Relaxed structures: Ga3Al2As5

In Ga3Al2As5, every As atom was replaced by N, P or Sb. Each began in the structure of Ga3Al2As5, and the atoms and the lattice relaxed within its symmetry.

Ga3Al2As5 (I-4m2), relaxed in PBE (VASP):
{"group": "I-4m2", "cell": {"a": 4.066, "c": 28.646}, "sites": [["Al", "4e", 0, 0, 0.2001], ["As", "2d", 0, 0.5, 0.75], ["As", "4f", 0, 0.5, 0.1505], ["As", "4f", 0, 0.5, 0.5501], ["Ga", "2a", 0, 0, 0], ["Ga", "4e", 0, 0, 0.3998]]}

Ga3Al2N5 (I-4m2), relaxed in PBE (VASP):
{"group": "I-4m2", "cell": {"a": 3.178, "c": 22.398}, "sites": [["Al", "4e", 0, 0, 0.2979], ["Ga", "2b", 0, 0, 0.5], ["Ga", "4e", 0, 0, 0.1029], ["N", "2c", 0, 0.5, 0.25], ["N", "4f", 0, 0.5, 0.0514], ["N", "4f", 0, 0.5, 0.6548]]}

Ga3Al2P5 (I-4m2), relaxed in PBE (VASP):
{"group": "I-4m2", "cell": {"a": 3.897, "c": 27.487}, "sites": [["Al", "4e", 0, 0, 0.3], ["Ga", "2b", 0, 0, 0.5], ["Ga", "4e", 0, 0, 0.1], ["P", "2c", 0, 0.5, 0.25], ["P", "4f", 0, 0.5, 0.05], ["P", "4f", 0, 0.5, 0.6502]]}

Ga3Al2Sb5 (I-4m2), relaxed in PBE (VASP):
{"group": "I-4m2", "cell": {"a": 4.416, "c": 30.912}, "sites": [["Al", "4e", 0, 0, 0.1998], ["Ga", "2a", 0, 0, 0], ["Ga", "4e", 0, 0, 0.4003], ["Sb", "2d", 0, 0.5, 0.75], ["Sb", "4f", 0, 0.5, 0.1497], ["Sb", "4f", 0, 0.5, 0.5499]]}

Ga3Al2P5 (I-4m2), held on the lattice of Ga3Al2As5, relaxed in PBE (VASP):
{"group": "I-4m2", "cell": {"a": 4.066, "c": 28.646}, "sites": [["Al", "4e", 0, 0, 0.2998], ["Ga", "2b", 0, 0, 0.5], ["Ga", "4e", 0, 0, 0.1003], ["P", "2c", 0, 0.5, 0.25], ["P", "4f", 0, 0.5, 0.0502], ["P", "4f", 0, 0.5, 0.6508]]}
